Relaxed structures: ZrTi3V8

In ZrTi3V8, one V atom in 24 (site 1 of 4) was replaced by Cr, Fe or Hf. All runs used one cell of 36 atoms, in which the atoms and the lattice relaxed.

ZrTi3V8 (P3m1), relaxed in r2SCAN+rVV10:
{"group": "P3m1", "cell": {"a": 5.09, "c": 8.032}, "sites": [["Ti", "1a", 0, 0, 0.3782], ["Ti", "1b", "1/3", "2/3", 0.4996], ["Ti", "1b", "1/3", "2/3", 0.8682], ["V", "1c", "2/3", "1/3", 0.4381], ["V", "1c", "2/3", "1/3", 0.9342], ["V", "3d", 0.0101, 0.5051, 0.1906], ["V", "3d", 0.3246, 0.1623, 0.6793], ["Zr", "1a", 0, 0, 0.9997]]}

Cr substituting for V (site 1 of 4) in ZrTi3V8 (P3m1), 1 in 24, relaxed in r2SCAN:
{"group": "P31m", "cell": {"a": 8.887, "c": 7.94}, "sites": [["Cr", "1a", 0, 0, 0.5616], ["Ti", "3c", 0, 0.3329, 0.6214], ["Ti", "3c", 0, 0.667, 0.5004], ["Ti", "3c", 0, 0.6679, 0.1318], ["V", "1a", 0, 0, 0.0641], ["V", "2b", "1/3", "2/3", 0.066], ["V", "2b", "1/3", "2/3", 0.562], ["V", "3c", 0, 0.1687, 0.3264], ["V", "3c", 0, 0.8297, 0.8028], ["V", "6d", 0.1613, 0.6669, 0.8101], ["V", "6d", 0.1622, 0.4952, 0.3207], ["Zr", "3c", 0, 0.332, 0.0006]]}

Cr substituting for V (site 1 of 4) in ZrTi3V8 (P3m1), 1 in 24, relaxed in PBEsol:
{"group": "P31m", "cell": {"a": 8.732, "c": 7.996}, "sites": [["Cr", "1a", 0, 0, 0.5618], ["Ti", "3c", 0, 0.3324, 0.6221], ["Ti", "3c", 0, 0.6672, 0.5012], ["Ti", "3c", 0, 0.6677, 0.1324], ["V", "1a", 0, 0, 0.0651], ["V", "2b", "1/3", "2/3", 0.0663], ["V", "2b", "1/3", "2/3", 0.5625], ["V", "3c", 0, 0.1694, 0.3252], ["V", "3c", 0, 0.8298, 0.8035], ["V", "6d", 0.1613, 0.6665, 0.8091], ["V", "6d", 0.1621, 0.4951, 0.3207], ["Zr", "3c", 0, 0.3319, 0.0001]]}

Cr substituting for V (site 1 of 4) in ZrTi3V8 (P3m1), 1 in 24, relaxed in r2SCAN+rVV10:
{"group": "P31m", "cell": {"a": 8.852, "c": 7.942}, "sites": [["Cr", "1a", 0, 0, 0.5616], ["Ti", "3c", 0, 0.3329, 0.6216], ["Ti", "3c", 0, 0.667, 0.5006], ["Ti", "3c", 0, 0.6679, 0.1319], ["V", "1a", 0, 0, 0.0643], ["V", "2b", "1/3", "2/3", 0.0661], ["V", "2b", "1/3", "2/3", 0.5622], ["V", "3c", 0, 0.1688, 0.3262], ["V", "3c", 0, 0.8298, 0.8027], ["V", "6d", 0.1613, 0.6668, 0.8099], ["V", "6d", 0.1622, 0.4952, 0.3206], ["Zr", "3c", 0, 0.3319, 0.0005]]}

Cr substituting for V (site 1 of 4) in ZrTi3V8 (P3m1), 1 in 24, relaxed in HSE06 (doubtful: it relaxed to a cell whose proportions differ from the given one's by over 8%):
{"group": "P31m", "cell": {"a": 9.097, "c": 7.503}, "sites": [["Cr", "1a", 0, 0, 0.5658], ["Ti", "3c", 0, 0.3341, 0.6257], ["Ti", "3c", 0, 0.6668, 0.4958], ["Ti", "3c", 0, 0.6686, 0.129], ["V", "1a", 0, 0, 0.0622], ["V", "2b", "1/3", "2/3", 0.0643], ["V", "2b", "1/3", "2/3", 0.5586], ["V", "3c", 0, 0.1657, 0.3273], ["V", "3c", 0, 0.8264, 0.8069], ["V", "6d", 0.1586, 0.6682, 0.811], ["V", "6d", 0.1606, 0.4936, 0.3204], ["Zr", "3c", 0, 0.3343, 0]]}

Fe substituting for V (site 1 of 4) in ZrTi3V8 (P3m1), 1 in 24, relaxed in r2SCAN:
{"group": "P31m", "cell": {"a": 8.878, "c": 7.932}, "sites": [["Fe", "1a", 0, 0, 0.5631], ["Ti", "3c", 0, 0.3329, 0.6214], ["Ti", "3c", 0, 0.6668, 0.5008], ["Ti", "3c", 0, 0.6695, 0.1317], ["V", "1a", 0, 0, 0.0639], ["V", "2b", "1/3", "2/3", 0.0662], ["V", "2b", "1/3", "2/3", 0.5617], ["V", "3c", 0, 0.167, 0.3285], ["V", "3c", 0, 0.8307, 0.8009], ["V", "6d", 0.1618, 0.668, 0.8096], ["V", "6d", 0.1621, 0.494, 0.3206], ["Zr", "3c", 0, 0.3314, 0.0008]]}

Fe substituting for V (site 1 of 4) in ZrTi3V8 (P3m1), 1 in 24, relaxed in PBEsol:
{"group": "P31m", "cell": {"a": 8.726, "c": 7.985}, "sites": [["Fe", "1a", 0, 0, 0.5629], ["Ti", "3c", 0, 0.3318, 0.622], ["Ti", "3c", 0, 0.6675, 0.5015], ["Ti", "3c", 0, 0.6689, 0.1323], ["V", "1a", 0, 0, 0.0648], ["V", "2b", "1/3", "2/3", 0.0664], ["V", "2b", "1/3", "2/3", 0.5623], ["V", "3c", 0, 0.1677, 0.3265], ["V", "3c", 0, 0.8307, 0.8023], ["V", "6d", 0.1616, 0.6673, 0.8087], ["V", "6d", 0.1622, 0.4941, 0.3207], ["Zr", "3c", 0, 0.3313, 0.0004]]}

Fe substituting for V (site 1 of 4) in ZrTi3V8 (P3m1), 1 in 24, relaxed in r2SCAN+rVV10:
{"group": "P31m", "cell": {"a": 8.844, "c": 7.931}, "sites": [["Fe", "1a", 0, 0, 0.563], ["Ti", "3c", 0, 0.3328, 0.6216], ["Ti", "3c", 0, 0.6669, 0.5009], ["Ti", "3c", 0, 0.6695, 0.1318], ["V", "1a", 0, 0, 0.064], ["V", "2b", "1/3", "2/3", 0.0662], ["V", "2b", "1/3", "2/3", 0.5619], ["V", "3c", 0, 0.1671, 0.3283], ["V", "3c", 0, 0.8307, 0.8008], ["V", "6d", 0.1618, 0.6678, 0.8095], ["V", "6d", 0.1621, 0.4941, 0.3206], ["Zr", "3c", 0, 0.3313, 0.0008]]}

Fe substituting for V (site 1 of 4) in ZrTi3V8 (P3m1), 1 in 24, relaxed in HSE06:
{"group": "P31m", "cell": {"a": 9.054, "c": 7.548}, "sites": [["Fe", "1a", 0, 0, 0.566], ["Ti", "3c", 0, 0.3347, 0.6251], ["Ti", "3c", 0, 0.6657, 0.4966], ["Ti", "3c", 0, 0.6695, 0.128], ["V", "1a", 0, 0, 0.065], ["V", "2b", "1/3", "2/3", 0.0641], ["V", "2b", "1/3", "2/3", 0.5591], ["V", "3c", 0, 0.1652, 0.3305], ["V", "3c", 0, 0.8292, 0.8041], ["V", "6d", 0.1584, 0.6685, 0.8109], ["V", "6d", 0.1611, 0.4925, 0.3203], ["Zr", "3c", 0, 0.3332, 0.9998]]}

Hf substituting for V (site 1 of 4) in ZrTi3V8 (P3m1), 1 in 24, relaxed in r2SCAN:
{"group": "P31m", "cell": {"a": 8.834, "c": 8.19}, "sites": [["Hf", "1a", 0, 0, 0.5696], ["Ti", "3c", 0, 0.3406, 0.6223], ["Ti", "3c", 0, 0.6613, 0.4998], ["Ti", "3c", 0, 0.6643, 0.1319], ["V", "1a", 0, 0, 0.0697], ["V", "2b", "1/3", "2/3", 0.0636], ["V", "2b", "1/3", "2/3", 0.56], ["V", "3c", 0, 0.1762, 0.3064], ["V", "3c", 0, 0.8211, 0.8317], ["V", "6d", 0.1637, 0.4955, 0.3209], ["V", "6d", 0.1638, 0.6682, 0.8047], ["Zr", "3c", 0, 0.3376, 0.9999]]}

Hf substituting for V (site 1 of 4) in ZrTi3V8 (P3m1), 1 in 24, relaxed in PBEsol:
{"group": "P31m", "cell": {"a": 8.73, "c": 8.146}, "sites": [["Hf", "1a", 0, 0, 0.5665], ["Ti", "3c", 0, 0.3394, 0.6234], ["Ti", "3c", 0, 0.6617, 0.4996], ["Ti", "3c", 0, 0.6644, 0.1319], ["V", "1a", 0, 0, 0.0684], ["V", "2b", "1/3", "2/3", 0.0649], ["V", "2b", "1/3", "2/3", 0.5614], ["V", "3c", 0, 0.1763, 0.3065], ["V", "3c", 0, 0.8223, 0.8272], ["V", "6d", 0.1632, 0.6679, 0.807], ["V", "6d", 0.1634, 0.4957, 0.3204], ["Zr", "3c", 0, 0.3373, 0.9998]]}

Hf substituting for V (site 1 of 4) in ZrTi3V8 (P3m1), 1 in 24, relaxed in r2SCAN+rVV10:
{"group": "P31m", "cell": {"a": 8.81, "c": 8.17}, "sites": [["Hf", "1a", 0, 0, 0.5699], ["Ti", "3c", 0, 0.3402, 0.6224], ["Ti", "3c", 0, 0.6615, 0.4998], ["Ti", "3c", 0, 0.6642, 0.1319], ["V", "1a", 0, 0, 0.0698], ["V", "2b", "1/3", "2/3", 0.0637], ["V", "2b", "1/3", "2/3", 0.5599], ["V", "3c", 0, 0.176, 0.307], ["V", "3c", 0, 0.8212, 0.8313], ["V", "6d", 0.1637, 0.668, 0.8048], ["V", "6d", 0.1637, 0.4954, 0.3206], ["Zr", "3c", 0, 0.3374, 0.9999]]}

Hf substituting for V (site 1 of 4) in ZrTi3V8 (P3m1), 1 in 24, relaxed in HSE06:
{"group": "P31m", "cell": {"a": 8.924, "c": 7.966}, "sites": [["Hf", "1a", 0, 0, 0.5984], ["Ti", "3c", 0, 0.3436, 0.6208], ["Ti", "3c", 0, 0.6624, 0.1377], ["Ti", "3c", 0, 0.6651, 0.4993], ["V", "1a", 0, 0, 0.0806], ["V", "2b", "1/3", "2/3", 0.0605], ["V", "2b", "1/3", "2/3", 0.549], ["V", "3c", 0, 0.1745, 0.3151], ["V", "3c", 0, 0.8077, 0.8463], ["V", "6d", 0.1586, 0.4927, 0.3141], ["V", "6d", 0.1685, 0.6673, 0.7964], ["Zr", "3c", 0, 0.3341, 0.9994]]}
